Relaxed structures: ZrNi2In5

In ZrNi2In5, every Ni atom was replaced by Fe, Pd or Pt. Each began in the structure of ZrNi2In5, and the atoms and the lattice relaxed within its symmetry.

ZrNi2In5 (I4/mmm), relaxed in PBEsol (VASP):
{"group": "I4/mmm", "cell": {"a": 4.312, "c": 15.758}, "sites": [["In", "2b", 0, 0, 0.5], ["In", "8g", 0, 0.5, 0.1482], ["Ni", "4e", 0, 0, 0.2415], ["Zr", "2a", 0, 0, 0]]}

ZrPt2In5 (I4/mmm), held on the lattice of ZrNi2In5, relaxed in PBEsol (VASP):
{"group": "I4/mmm", "cell": {"a": 4.312, "c": 15.758}, "sites": [["In", "2b", 0, 0, 0.5], ["In", "8g", 0, 0.5, 0.1386], ["Pt", "4e", 0, 0, 0.243], ["Zr", "2a", 0, 0, 0]]}
